Relaxed structures: Pt15SbS16

A second Sb atom was put on Pt sites at different distances from the first, in Sb-doped PtS. All runs used one cell of 32 atoms, in which the atoms and the lattice relaxed.

Pt15SbS16 (C2), relaxed in r2SCAN:
{"group": "C2", "cell": {"a": 13.132, "b": 13.169, "c": 9.285, "beta": 134.93}, "sites": [["Pt", "2b", 0, 0.1148, 0.5], ["Pt", "2b", 0, 0.3728, 0.5], ["Pt", "2b", 0, 0.6284, 0.5], ["Pt", "4c", 0.097, 0.2475, 0.9561], ["Pt", "4c", 0.106, 0.7491, 0.9719], ["Pt", "4c", 0.1314, 0.4988, 0.2384], ["Pt", "4c", 0.1418, 0.9991, 0.2372], ["Pt", "4c", 0.243, 0.4994, 0.9954], ["Pt", "4c", 0.248, 0.748, 0.4932], ["S", "4c", 0.0565, 0.6361, 0.3072], ["S", "4c", 0.0614, 0.3613, 0.3154], ["S", "4c", 0.0615, 0.8632, 0.2882], ["S", "4c", 0.0627, 0.132, 0.3107], ["S", "4c", 0.2252, 0.3841, 0.1647], ["S", "4c", 0.2458, 0.3852, 0.8082], ["S", "4c", 0.2462, 0.6125, 0.1894], ["S", "4c", 0.249, 0.6157, 0.8113], ["Sb", "2b", 0, 0.9065, 0.5]]}

Pt15SbS16 (C2), relaxed in PBEsol:
{"group": "C2", "cell": {"a": 12.979, "b": 13.131, "c": 9.182, "beta": 134.84}, "sites": [["Pt", "2a", 0, 0.1206, 0], ["Pt", "2a", 0, 0.3733, 0], ["Pt", "2a", 0, 0.6262, 0], ["Pt", "4c", 0.0986, 0.2481, 0.4604], ["Pt", "4c", 0.1063, 0.7498, 0.4731], ["Pt", "4c", 0.1303, 0.5, 0.7377], ["Pt", "4c", 0.1392, 0, 0.7361], ["Pt", "4c", 0.244, 0.5002, 0.4968], ["Pt", "4c", 0.2479, 0.7491, 0.9946], ["S", "4c", 0.0554, 0.6369, 0.8063], ["S", "4c", 0.0599, 0.8634, 0.7883], ["S", "4c", 0.06, 0.3621, 0.8127], ["S", "4c", 0.0616, 0.1342, 0.8086], ["S", "4c", 0.2265, 0.3851, 0.6678], ["S", "4c", 0.246, 0.6141, 0.6905], ["S", "4c", 0.2466, 0.3861, 0.3078], ["S", "4c", 0.2495, 0.6154, 0.3105], ["Sb", "2a", 0, 0.916, 0]]}

Pt15SbS16 (C2), relaxed in r2SCAN+rVV10:
{"group": "C2", "cell": {"a": 13.09, "b": 13.106, "c": 9.252, "beta": 134.97}, "sites": [["Pt", "2a", 0, 0.1142, 0], ["Pt", "2a", 0, 0.3748, 0], ["Pt", "2a", 0, 0.6326, 0], ["Pt", "4c", 0.0967, 0.249, 0.4555], ["Pt", "4c", 0.1075, 0.7505, 0.4751], ["Pt", "4c", 0.1309, 0.5003, 0.7387], ["Pt", "4c", 0.1418, 0.0009, 0.7374], ["Pt", "4c", 0.2426, 0.5009, 0.4949], ["Pt", "4c", 0.2479, 0.7495, 0.992], ["S", "4c", 0.0558, 0.6378, 0.8059], ["S", "4c", 0.0607, 0.8648, 0.786], ["S", "4c", 0.0615, 0.3629, 0.8159], ["S", "4c", 0.0623, 0.1327, 0.8115], ["S", "4c", 0.2244, 0.3855, 0.6643], ["S", "4c", 0.2453, 0.387, 0.3073], ["S", "4c", 0.2476, 0.6133, 0.6916], ["S", "4c", 0.249, 0.618, 0.3109], ["Sb", "2a", 0, 0.8974, 0]]}

Pt7SbS8 (C2), close pair, relaxed in r2SCAN:
{"group": "C2", "cell": {"a": 13.286, "b": 13.053, "c": 9.433, "beta": 134.29}, "sites": [["Pt", "2b", 0, 0.3659, 0.5], ["Pt", "2b", 0, 0.6325, 0.5], ["Pt", "4c", 0.0956, 0.7507, 0.2314], ["Pt", "4c", 0.0956, 0.2477, 0.2314], ["Pt", "4c", 0.1245, 0.4992, 0.0163], ["Pt", "4c", 0.1507, 0.9992, 0.0686], ["Pt", "4c", 0.2349, 0.4992, 0.4791], ["Pt", "4c", 0.25, 0.2492, 0], ["S", "4c", 0.0613, 0.3601, 0.8071], ["S", "4c", 0.0613, 0.6383, 0.8071], ["S", "4c", 0.0691, 0.1299, 0.8457], ["S", "4c", 0.0691, 0.8685, 0.8457], ["S", "4c", 0.2222, 0.6124, 0.2801], ["S", "4c", 0.2222, 0.386, 0.2801], ["S", "4c", 0.243, 0.6161, 0.6744], ["S", "4c", 0.243, 0.3824, 0.6744], ["Sb", "2b", 0, 0.1199, 0.5], ["Sb", "2b", 0, 0.8786, 0.5]]}

Pt7SbS8 (C2), close pair, relaxed in PBEsol:
{"group": "C2", "cell": {"a": 13.16, "b": 12.975, "c": 9.343, "beta": 134.21}, "sites": [["Pt", "2b", 0, 0.3645, 0.5], ["Pt", "2b", 0, 0.6338, 0.5], ["Pt", "4c", 0.0961, 0.7509, 0.2296], ["Pt", "4c", 0.0961, 0.2475, 0.2296], ["Pt", "4c", 0.1226, 0.4992, 0.0131], ["Pt", "4c", 0.1496, 0.9992, 0.0668], ["Pt", "4c", 0.2351, 0.4992, 0.4784], ["Pt", "4c", 0.25, 0.2492, 0], ["S", "4c", 0.06, 0.3598, 0.8057], ["S", "4c", 0.06, 0.6386, 0.8057], ["S", "4c", 0.0683, 0.1303, 0.8451], ["S", "4c", 0.0683, 0.868, 0.8451], ["S", "4c", 0.2222, 0.6123, 0.2778], ["S", "4c", 0.2223, 0.3861, 0.2778], ["S", "4c", 0.2429, 0.6159, 0.6747], ["S", "4c", 0.2429, 0.3825, 0.6748], ["Sb", "2b", 0, 0.1218, 0.5], ["Sb", "2b", 0, 0.8774, 0.5]]}

Pt7SbS8 (started in C2), close pair, relaxed in r2SCAN+rVV10:
{"group": "C2/m", "cell": {"a": 13.218, "b": 13.019, "c": 9.388, "beta": 134.24}, "sites": [["Pt", "4f", 0.25, 0.25, 0.5], ["Pt", "4g", 0, 0.3667, 0], ["Pt", "4i", 0.1241, 0.5, 0.5154], ["Pt", "4i", 0.1502, 0, 0.568], ["Pt", "4i", 0.2353, 0.5, 0.9792], ["Pt", "8j", 0.096, 0.2484, 0.7315], ["S", "8j", 0.0609, 0.3611, 0.3066], ["S", "8j", 0.0686, 0.1305, 0.3448], ["S", "8j", 0.2226, 0.3866, 0.7796], ["S", "8j", 0.243, 0.3831, 0.1746], ["Sb", "4g", 0, 0.1211, 0]]}

Pt7SbS8 (P1), middle pair, relaxed in r2SCAN:
32
Lattice="-6.6314 6.6827 -0.0084 -6.567 -6.6188 -0.0055 6.6063 -0.0333 6.5966" pbc="T T T"
Sb -6.308 3.777 0.001
S -5.17 -4.373 1.488
S -7.808 -2.038 1.465
S -1.566 -2.196 1.594
S -5.365 1.959 1.571
Pt -6.621 -0.01 1.667
Sb -0.006 0.039 1.703
S -4.603 -1.211 1.818
S -8.635 1.25 1.793
S -2.234 1.411 1.754
S -4.365 5.243 1.791
Pt -1.748 -3.66 3.323
Pt -4.854 -3.005 3.293
Pt -3.334 0.061 3.289
Pt -1.771 3.128 3.26
Pt -4.87 3.494 3.301
Pt -3.292 6.596 3.308
S 2.011 -1.325 4.761
S -4.515 -1.21 4.831
Pt -0.009 -0.053 4.753
S -2.034 1.289 4.772
S -2.034 -5.406 4.857
S -1.224 -2.104 5.032
S 1.258 1.946 4.953
S -1.468 4.668 4.991
Pt -6.624 0.052 5.072
S -5.322 2.065 5.107
Pt 0.078 -3.304 6.572
Pt 3.407 -1.786 6.591
Pt -2.95 -1.717 6.568
Pt -3.468 1.75 6.583
Pt 2.957 1.68 6.573

Pt7SbS8 (P1), middle pair, relaxed in PBEsol:
32
Lattice="-6.5702 6.6288 -0.0051 -6.5016 -6.5608 -0.0109 6.544 -0.0311 6.5554" pbc="T T T"
Sb -6.248 3.753 -0.001
S -7.738 -2.012 1.449
S -5.101 -4.335 1.471
S -1.571 -2.146 1.589
S -5.304 1.935 1.565
Pt -6.561 -0.005 1.659
Sb -0.001 0.032 1.697
S -2.204 1.414 1.742
S -4.566 -1.204 1.809
S -8.545 1.254 1.783
S -4.332 5.189 1.784
Pt -1.755 3.119 3.24
Pt -1.733 -3.611 3.302
Pt -4.8 -2.991 3.277
Pt -3.298 0.066 3.266
Pt -4.822 3.45 3.28
Pt -3.262 6.541 3.29
S 1.98 -1.325 4.723
Pt -0.011 -0.051 4.714
S -2.001 1.291 4.734
S -2.005 -5.353 4.821
S -4.477 -1.201 4.797
S 1.256 1.921 4.918
S -1.216 -2.081 5.001
S -1.476 4.651 4.959
Pt -6.559 0.048 5.057
S -5.259 2.039 5.082
Pt 0.084 -3.272 6.528
Pt 3.354 -1.779 6.546
Pt -2.938 -1.706 6.517
Pt 2.939 1.679 6.527
Pt -3.41 1.751 6.54

Pt7SbS8 (P1), middle pair, relaxed in r2SCAN+rVV10:
32
Lattice="-6.6003 6.6512 -0.0097 -6.5376 -6.589 -0.0066 6.5772 -0.0325 6.581" pbc="T T T"
Sb -6.28 3.759 0
S -5.144 -4.359 1.486
S -7.775 -2.028 1.461
S -1.562 -2.179 1.593
S -5.339 1.949 1.568
Pt -6.592 -0.01 1.661
Sb -0.003 0.033 1.703
S -2.216 1.407 1.745
S -4.584 -1.208 1.811
S -8.593 1.246 1.784
S -4.349 5.218 1.786
Pt -1.741 -3.639 3.316
Pt -4.831 -2.996 3.286
Pt -3.316 0.061 3.278
Pt -1.762 3.117 3.25
Pt -4.847 3.473 3.292
Pt -3.276 6.566 3.3
Pt -0.009 -0.053 4.741
S -2.02 -5.379 4.848
S 1.999 -1.321 4.753
S -4.496 -1.205 4.818
S -2.019 1.285 4.76
S 1.255 1.936 4.94
S -1.221 -2.092 5.018
S -1.462 4.65 4.975
Pt -6.591 0.049 5.055
S -5.294 2.05 5.091
Pt -2.941 -1.709 6.549
Pt 0.078 -3.291 6.555
Pt 3.388 -1.778 6.574
Pt -3.445 1.742 6.565
Pt 2.949 1.676 6.557

Pt7SbS8 (P1), far pair, relaxed in r2SCAN:
32
Lattice="-6.619 6.5676 -0.0055 -6.6832 -6.6313 0.0084 6.65 0.0248 6.5874" pbc="T T T"
Pt -3.137 -1.77 0.031
S -5.252 -4.364 1.5
S -1.42 -2.233 1.536
S -7.877 -2.067 1.492
S -5.417 1.965 1.466
Pt -6.618 -0.053 1.618
Sb -0.048 -0.005 1.584
S -8.587 1.203 1.713
S -4.431 5.002 1.69
S -4.59 -1.24 1.82
S -2.255 1.397 1.796
Pt -1.722 -3.649 3.313
Pt -4.944 -2.988 3.313
Pt -3.357 0.039 3.309
Sb 2.897 0.324 3.28
Pt -1.728 3.125 3.289
Pt -4.875 3.369 3.29
S -4.557 -1.263 4.849
Pt -0.03 -0.032 4.798
S -2.043 1.27 4.765
S -1.989 -5.348 4.933
S 1.973 -1.442 4.886
S -1.254 -2.073 5.023
S 1.232 2.078 5.041
Pt -6.608 -0.047 5.128
S -5.336 1.973 5.119
S -1.267 4.559 5.101
Pt 0.045 -3.266 6.57
Pt -3 -1.786 6.558
Pt -3.472 1.722 6.571
Pt 3.027 1.738 6.579
Pt -0.039 3.258 6.583

Pt7SbS8 (P1), far pair, relaxed in PBEsol:
32
Lattice="-6.5609 6.502 -0.0107 -6.629 -6.5696 0.0048 6.5982 0.026 6.5503" pbc="T T T"
Pt -3.126 -1.755 0.028
S -5.364 1.936 1.449
S -5.195 -4.332 1.485
S -1.421 -2.204 1.527
S -7.821 -2.042 1.474
Pt -6.562 -0.059 1.6
Sb -0.038 -0.002 1.569
S -8.502 1.199 1.693
S -4.42 4.931 1.669
S -4.556 -1.236 1.809
S -2.232 1.401 1.787
Pt -1.715 -3.604 3.297
Pt -4.893 -2.98 3.296
Pt -3.326 0.042 3.286
Sb 2.869 0.323 3.265
Pt -1.721 3.118 3.268
Pt -4.819 3.312 3.267
S -2.008 1.268 4.727
S -4.518 -1.258 4.813
Pt -0.017 -0.031 4.751
S -1.958 -5.287 4.906
S 1.94 -1.45 4.86
S -1.245 -2.047 4.992
S 1.232 2.05 5.011
Pt -6.548 -0.053 5.1
S -5.273 1.938 5.09
S -1.26 4.526 5.074
Pt 0.05 -3.236 6.529
Pt -2.987 -1.775 6.511
Pt -3.419 1.707 6.529
Pt 3.021 1.727 6.532
Pt -0.036 3.229 6.542

Pt7SbS8 (P1), far pair, relaxed in r2SCAN+rVV10:
32
Lattice="-6.5889 6.5379 -0.0063 -6.6515 -6.6001 0.0096 6.6189 0.023 6.5712" pbc="T T T"
Pt -3.126 -1.761 0.031
S -5.228 -4.349 1.496
S -1.416 -2.216 1.536
S -7.844 -2.056 1.491
S -5.389 1.954 1.464
Pt -6.587 -0.054 1.613
Sb -0.043 -0.003 1.58
S -8.546 1.198 1.707
S -4.419 4.976 1.682
S -4.569 -1.238 1.814
S -2.238 1.393 1.789
Pt -1.718 -3.629 3.306
Pt -4.921 -2.981 3.307
Pt -3.339 0.038 3.301
Sb 2.884 0.32 3.272
Pt -1.72 3.116 3.282
Pt -4.852 3.349 3.282
S -4.538 -1.26 4.838
Pt -0.028 -0.03 4.792
S -2.029 1.267 4.756
S -1.977 -5.323 4.923
S 1.96 -1.438 4.877
S -1.251 -2.059 5.008
S 1.226 2.064 5.028
Pt -6.577 -0.049 5.115
S -5.309 1.96 5.103
S -1.264 4.542 5.086
Pt -2.991 -1.78 6.54
Pt 0.043 -3.253 6.553
Pt -3.452 1.714 6.554
Pt 3.017 1.729 6.56
Pt -0.039 3.245 6.568
